Relaxed structures: NaLaHf2O6

In NaLaHf2O6, a fraction x of the Hf atoms was replaced by Zr. Every composition used one cell of 10 atoms with 2 of these sites, and the atoms and the lattice relaxed.

NaLaHfZrO6 (I-4), unstable to distortion according to a learned potential, relaxed in PBEsol (CP2K):
{"group": "I-4", "cell": {"a": 5.655, "c": 8.27}, "sites": [["Hf", "2d", 0, 0.5, 0.75], ["La", "2b", 0, 0, 0.5], ["Na", "2a", 0, 0, 0], ["O", "4f", 0, 0.5, 0.5017], ["O", "8g", 0.1829, 0.8133, 0.7354], ["Zr", "2c", 0, 0.5, 0.25]]}

NaLaZr2O6 (I-42m), unstable to distortion according to a learned potential, relaxed in PBEsol (CP2K):
{"group": "I-42m", "cell": {"a": 5.683, "c": 8.333}, "sites": [["La", "2b", 0, 0, 0.5], ["Na", "2a", 0, 0, 0], ["O", "4c", 0, 0.5, 0], ["O", "8i", 0.183, 0.183, 0.7336], ["Zr", "4d", 0, 0.5, 0.25]]}
